Relaxed structures: Zr3Ge

The amount of Nb in Zr3Ge was varied, by putting it in place of one Zr atom (13-fold site) in cells of 32 and 16 atoms. In each cell the atoms and the lattice relaxed.

Zr3Ge (I-4), relaxed in r2SCAN:
{"group": "I-4", "cell": {"a": 11.13, "c": 5.468}, "sites": [["Ge", "8g", 0.0406, 0.706, 0.9707], ["Zr", "8g", 0.0291, 0.6383, 0.4794], ["Zr", "8g", 0.0811, 0.1081, 0.2688], ["Zr", "8g", 0.1808, 0.2158, 0.749]]}

Zr3Ge (I-4), relaxed in PBEsol:
{"group": "I-4", "cell": {"a": 11.001, "c": 5.4}, "sites": [["Ge", "8g", 0.0394, 0.7071, 0.5289], ["Zr", "8g", 0.0279, 0.638, 0.0207], ["Zr", "8g", 0.0803, 0.108, 0.2321], ["Zr", "8g", 0.1819, 0.2166, 0.7536]]}

Nb substituting for Zr (13-fold site) in Zr3Ge (I-4), 4.17% Nb, relaxed in r2SCAN:
32
Lattice="5.5367 -5.5453 -2.7366 5.5576 5.5616 -2.7274 -0.0071 0.0091 10.9134" pbc="T T T"
Ge 8.799 -0.406 -3.933
Nb 7.955 2.016 -2.721
Zr 6.446 -1.187 -2.645
Zr 5.192 -4.006 -1.48
Zr 5.905 4.011 -1.49
Zr 9.54 -0.278 -1.261
Zr 6.76 0.942 -0.183
Zr 4.348 -0.894 -0.112
Zr 7.537 -2.377 -0.012
Zr 3.542 2.412 -0.014
Ge 5.07 -3.263 1.187
Ge 5.994 3.274 1.205
Ge 8.797 -0.426 1.513
Ge 2.281 0.473 1.526
Zr 3.145 -2.01 2.698
Zr 7.939 2.026 2.736
Zr 6.43 -1.194 2.817
Zr 4.648 1.209 2.84
Zr 5.217 -4.001 3.975
Zr 5.878 4.023 3.988
Zr 9.564 -0.321 4.195
Zr 1.531 0.324 4.204
Zr 7.536 -2.369 5.448
Zr 4.334 -0.897 5.358
Zr 6.756 0.914 5.404
Zr 3.544 2.402 5.456
Ge 5.071 -3.254 6.659
Ge 6.036 3.263 6.683
Ge 2.285 0.451 6.985
Zr 3.135 -2.011 8.228
Zr 4.659 1.223 8.273
Zr 1.521 0.337 9.665

Nb substituting for Zr (13-fold site) in Zr3Ge (I-4), 4.17% Nb, relaxed in PBEsol:
32
Lattice="5.4716 -5.4805 -2.7052 5.4947 5.4989 -2.6954 -0.009 0.0096 10.7829" pbc="T T T"
Ge 8.688 -0.388 -3.89
Nb 7.869 1.999 -2.678
Zr 6.365 -1.168 -2.616
Zr 5.146 -3.961 -1.467
Zr 5.826 3.969 -1.469
Zr 9.432 -0.263 -1.245
Zr 6.68 0.926 -0.175
Zr 4.296 -0.874 -0.104
Zr 7.459 -2.359 -0.025
Zr 3.487 2.394 -0.026
Ge 5.016 -3.214 1.172
Ge 5.912 3.227 1.194
Ge 8.682 -0.406 1.492
Ge 2.265 0.455 1.506
Zr 3.095 -2 2.682
Zr 7.858 2.017 2.717
Zr 6.343 -1.177 2.772
Zr 4.602 1.197 2.798
Zr 5.168 -3.958 3.926
Zr 5.798 3.981 3.941
Zr 9.456 -0.3 4.146
Zr 1.508 0.309 4.156
Zr 4.287 -0.873 5.293
Zr 6.67 0.898 5.324
Zr 7.462 -2.349 5.368
Zr 3.491 2.387 5.377
Ge 5.027 -3.2 6.58
Ge 5.953 3.214 6.605
Ge 2.27 0.435 6.9
Zr 3.093 -1.996 8.142
Zr 4.611 1.21 8.169
Zr 1.5 0.318 9.55

Nb substituting for Zr (13-fold site) in Zr3Ge (I-4), 8.33% Nb, relaxed in r2SCAN:
16
Lattice="-0.006 0.0086 5.4438 5.5422 5.5649 2.7245 -5.5084 5.525 2.7368" pbc="T T T"
Zr -0.336 1.538 1.256
Zr -1.186 4.633 2.633
Zr 1.99 3.173 2.724
Ge -0.478 2.274 3.92
Ge 3.245 5.151 4.246
Ge -3.231 5.994 4.267
Zr -2.389 3.51 5.467
Zr 0.896 4.353 5.531
Nb 2.418 7.561 5.468
Zr -0.856 6.749 5.551
Zr 0.382 9.536 6.701
Zr 4 5.252 6.915
Zr -3.991 5.856 6.937
Zr 1.232 6.475 8.047
Zr -1.978 7.942 8.173
Ge 0.505 8.79 9.402

Nb substituting for Zr (13-fold site) in Zr3Ge (I-4), 8.33% Nb, relaxed in PBEsol:
16
Lattice="-0.0075 0.0091 5.3807 5.4798 5.5055 2.6919 -5.4431 5.4611 2.7072" pbc="T T T"
Zr -0.318 1.519 1.24
Zr -1.17 4.593 2.606
Zr 1.981 3.129 2.682
Ge -0.462 2.263 3.875
Ge 3.199 5.107 4.196
Ge -3.181 5.915 4.22
Zr -2.367 3.461 5.42
Nb 2.398 7.481 5.418
Zr 0.877 4.308 5.459
Zr -0.838 6.675 5.481
Zr 0.369 9.434 6.631
Zr 3.961 5.206 6.838
Zr -3.948 5.774 6.862
Zr 1.213 6.398 7.943
Zr -1.968 7.863 8.069
Ge 0.488 8.681 9.299
